Relaxed structures: MgSe

In MgSe, one Mg atom in 27 was replaced by Cr, Nb or Hf. All runs used one cell of 54 atoms, in which the atoms and the lattice relaxed.

Cr substituting for Mg in MgSe (F-43m), 1 in 27, spin-polarized, relaxed in r2SCAN:
{"group": "F-43m", "cell": {"a": 17.832}, "sites": [["Cr", "4a", 0, 0, 0], ["Mg", "16e", "1/6", "1/6", "2/3"], ["Mg", "16e", 0.1667, 0.1667, 0.3333], ["Mg", "24f", 0, 0, 0.3334], ["Mg", "48h", 0.0002, 0.1665, 0.8335], ["Se", "4d", 0.25, 0.25, 0.75], ["Se", "16e", 0.0825, 0.0825, 0.0825], ["Se", "16e", 0.0833, 0.0833, 0.4167], ["Se", "24g", 0.0832, 0.25, 0.25], ["Se", "48h", 0.0833, 0.0833, 0.7499]]}

Cr substituting for Mg in MgSe (F-43m), 1 in 27, spin-polarized, relaxed in PBEsol:
{"group": "F-43m", "cell": {"a": 17.79}, "sites": [["Cr", "4a", 0, 0, 0], ["Mg", "16e", 0.1667, 0.1667, 0.6667], ["Mg", "16e", 0.1667, 0.1667, 0.3333], ["Mg", "24f", 0, 0, 0.3334], ["Mg", "48h", 0.0001, 0.1662, 0.8338], ["Se", "4d", 0.25, 0.25, 0.75], ["Se", "16e", 0.0813, 0.0813, 0.0813], ["Se", "16e", 0.0834, 0.0834, 0.4166], ["Se", "24g", 0.0831, 0.25, 0.25], ["Se", "48h", 0.0833, 0.0833, 0.75]]}

Nb substituting for Mg in MgSe (F-43m), 1 in 27, spin-polarized, relaxed in r2SCAN:
{"group": "F-43m", "cell": {"a": 17.858}, "sites": [["Mg", "16e", 0.1666, 0.1666, 0.3334], ["Mg", "16e", 0.1666, 0.1666, 0.6666], ["Mg", "24f", 0, 0, 0.3334], ["Mg", "48h", 0.0006, 0.1673, 0.8327], ["Nb", "4a", 0, 0, 0], ["Se", "4d", 0.25, 0.25, 0.75], ["Se", "16e", 0.0833, 0.0833, 0.4167], ["Se", "16e", 0.0849, 0.0849, 0.0849], ["Se", "24g", 0.0835, 0.25, 0.25], ["Se", "48h", 0.0833, 0.0833, 0.7499]]}

Nb substituting for Mg in MgSe (F-43m), 1 in 27, spin-polarized, relaxed in PBEsol:
{"group": "F-43m", "cell": {"a": 17.833}, "sites": [["Mg", "16e", 0.1665, 0.1665, 0.3335], ["Mg", "16e", 0.1667, 0.1667, 0.6667], ["Mg", "24f", 0, 0, 0.3336], ["Mg", "48h", 0.001, 0.1674, 0.8326], ["Nb", "4a", 0, 0, 0], ["Se", "4d", 0.25, 0.25, 0.75], ["Se", "16e", 0.0833, 0.0833, 0.0833], ["Se", "16e", 0.0833, 0.0833, 0.4167], ["Se", "24g", 0.0835, 0.25, 0.25], ["Se", "48h", 0.0833, 0.0833, 0.7498]]}

Hf substituting for Mg in MgSe (F-43m), 1 in 27, spin-polarized, relaxed in r2SCAN:
{"group": "F-43m", "cell": {"a": 17.884}, "sites": [["Hf", "4a", 0, 0, 0], ["Mg", "16e", 0.1665, 0.1665, 0.3335], ["Mg", "16e", 0.1667, 0.1667, 0.6667], ["Mg", "24f", 0, 0, 0.3335], ["Mg", "48h", 0.0006, 0.1678, 0.8322], ["Se", "4d", 0.25, 0.25, 0.75], ["Se", "16e", 0.0833, 0.0833, 0.4167], ["Se", "16e", 0.0852, 0.0852, 0.0852], ["Se", "24g", 0.0838, 0.25, 0.25], ["Se", "48h", 0.0833, 0.0833, 0.7499]]}

Hf substituting for Mg in MgSe (F-43m), 1 in 27, spin-polarized, relaxed in PBEsol:
{"group": "F-43m", "cell": {"a": 17.842}, "sites": [["Hf", "4a", 0, 0, 0], ["Mg", "16e", 0.1664, 0.1664, 0.3336], ["Mg", "16e", 0.1667, 0.1667, 0.6667], ["Mg", "24f", 0, 0, 0.3337], ["Mg", "48h", 0.0012, 0.1679, 0.8321], ["Se", "4d", 0.25, 0.25, 0.75], ["Se", "16e", 0.0833, 0.0833, 0.4167], ["Se", "16e", 0.0839, 0.0839, 0.0839], ["Se", "24g", 0.0838, 0.25, 0.25], ["Se", "48h", 0.0832, 0.0832, 0.7498]]}
